Crystal record: ZrTi3Cr2N6 (P2/m)

The starting structure is that of TiN (Fm-3m), with 1/6 of the Ti replaced by Zr and 1/3 of the Ti replaced by Cr in one ordered arrangement.

PBEsol: plane-wave DFT (VASP), gave the structure
MACE-MPA-0: machine-learned potential, relaxed for itself

Computing times, on virtual CPUs of a shared Intel Xeon server
Method | k-points | One run
PBEsol (VASP) | 7×11×5 | 4.9 min on 8 CPUs
LAK (VASP) | 7×11×5 | 13 min on 6 CPUs
HSE06 (VASP) | 4×6×3 | 2 h on 16 CPUs
MACE-MPA-0 | n/a | under 1 s on 1 CPU
One run is the wall time to compute the 12-atom cell from scratch, at fixed geometry with those k-points, plus any analysis of its bands, orbitals and charges, which differs between methods.

The density of states is a broadened average over interpolated bands, and can be 20% or more from the value at the Fermi level itself. The spins were started parallel, and another order may lie lower.

Formation energy (eV/atom): PBEsol gives −1.448, MACE-MPA-0 gives −1.285
Bulk modulus (GPa): MACE-MPA-0 gives 229
Density of states within 0.4 eV of E_F (states/eV per atom): PBEsol gives 0.43

At 0 K, MACE-MPA-0 finds no imaginary vibration in a supercell of 48 atoms.

{"space_group": "P2/m (No. 10)", "abc_angstrom": [5.197, 3.016, 7.242], "angles": [90, 90.16, 90], "sites": [["N", "2m", 0.6754, 0, 0.3205], ["N", "2n", 0.1561, 0.5, 0.3247], ["N", "1e", 0.5, 0.5, 0], ["N", "1a", 0, 0, 0], ["Ti", "2n", 0.8266, 0.5, 0.1519], ["Ti", "1c", 0, 0, 0.5], ["Cr", "2m", 0.3278, 0, 0.1745], ["Zr", "1h", 0.5, 0.5, 0.5]]}